Relaxed structures: Bi2FeAlO6

In Bi2FeAlO6, one Fe atom in 4 was replaced by Ru or Pb. All runs used one cell of 40 atoms, in which the atoms and the lattice relaxed.

Ru substituting for Fe in Bi2FeAlO6 (R3), 1 in 4, spin-polarized, not the ground state, relaxed in PBEsol (VASP):
{"group": "R3", "cell": {"a": 10.965, "c": 13.482}, "sites": [["Al", "3a", 0, 0, 0.2833], ["Al", "9b", 0.1666, 0.3333, 0.6159], ["Bi", "3a", 0, 0, 0.0112], ["Bi", "3a", 0, 0, 0.5096], ["Bi", "9b", 0.1672, 0.8327, 0.3386], ["Bi", "9b", 0.1677, 0.8287, 0.8425], ["Fe", "9b", 0.1663, 0.335, 0.1095], ["O", "9b", 0.0519, 0.6684, 0.2143], ["O", "9b", 0.0532, 0.1679, 0.2126], ["O", "9b", 0.0548, 0.8758, 0.7109], ["O", "9b", 0.0594, 0.3805, 0.7083], ["O", "9b", 0.1169, 0.4485, 0.2141], ["O", "9b", 0.1225, 0.6789, 0.7092], ["O", "9b", 0.1547, 0.1095, 0.3759], ["O", "9b", 0.1638, 0.0479, 0.8795], ["Ru", "3a", 0, 0, 0.7861]]}

Pb substituting for Fe in Bi2FeAlO6 (R3), 1 in 4, spin-polarized, not the ground state, relaxed in PBEsol (VASP):
{"group": "R3", "cell": {"a": 11.09, "c": 13.685}, "sites": [["Al", "3a", 0, 0, 0.2826], ["Al", "9b", 0.1662, 0.3344, 0.6166], ["Bi", "3a", 0, 0, 0.0145], ["Bi", "3a", 0, 0, 0.5031], ["Bi", "9b", 0.0048, 0.5027, 0.9979], ["Bi", "9b", 0.1693, 0.8203, 0.8417], ["Fe", "9b", 0.1642, 0.3355, 0.1056], ["O", "9b", 0.001, 0.718, 0.5473], ["O", "9b", 0.0519, 0.8614, 0.7119], ["O", "9b", 0.0576, 0.1656, 0.2108], ["O", "9b", 0.0587, 0.3751, 0.7128], ["O", "9b", 0.1187, 0.4495, 0.2176], ["O", "9b", 0.124, 0.6774, 0.7097], ["O", "9b", 0.1539, 0.1027, 0.3742], ["O", "9b", 0.1636, 0.0393, 0.8883], ["Pb", "3a", 0, 0, 0.7812]]}
